Relaxed structures: PbO

The crystal structure of PbO was changed from Pbcm to Pca21, P4/nmm or rocksalt. The composition was held, and the atoms and the lattice relaxed within each structure's symmetry.

PbO (Pbcm), started as Pbcm, relaxed in rev-vdW-DF2 (VASP):
{"group": "Pbcm", "cell": {"a": 5.941, "b": 5.527, "c": 4.786}, "sites": [["O", "4d", 0.1385, 0.0885, 0.25], ["Pb", "4d", 0.2304, 0.0098, 0.75]]}
